Relaxed structures: HfZrO4

One point defect at a time was put into HfZrO4: Zr vacancy; Hf vacancy. The perfect cell has 24 atoms. Its lattice was held, and the atoms relaxed.

A neutral Zr vacancy in HfZrO4 (Pban), 24-atom cell, spin-polarized, relaxed in PBE (VASP):
{"group": "F222", "cell": {"a": 10.198, "b": 10.201, "c": 10.508}, "sites": [["Hf", "8h", 0.25, 0.25, 0.0111], ["Hf", "8i", 0.25, 0.0027, 0.25], ["O", "16k", 0.1197, 0.1198, 0.3976], ["O", "16k", 0.1312, 0.1277, 0.8898], ["O", "16k", 0.1328, 0.1307, 0.6482], ["O", "16k", 0.1381, 0.1377, 0.1516], ["Zr", "4b", 0, 0, 0.5], ["Zr", "8j", 0.0015, 0.25, 0.25]]}

A neutral Hf vacancy in HfZrO4 (Pban), 24-atom cell, spin-polarized, relaxed in PBE (VASP):
{"group": "F222", "cell": {"a": 10.198, "b": 10.201, "c": 10.508}, "sites": [["Hf", "4b", 0, 0, 0.5], ["Hf", "8j", 0.0016, 0.25, 0.75], ["O", "16k", 0.1072, 0.1118, 0.6188], ["O", "16k", 0.1134, 0.1194, 0.1298], ["O", "16k", 0.1447, 0.1432, 0.8564], ["O", "16k", 0.1447, 0.1426, 0.3689], ["Zr", "8h", 0.25, 0.25, 0.5123], ["Zr", "8i", 0.25, 0.0001, 0.75]]}
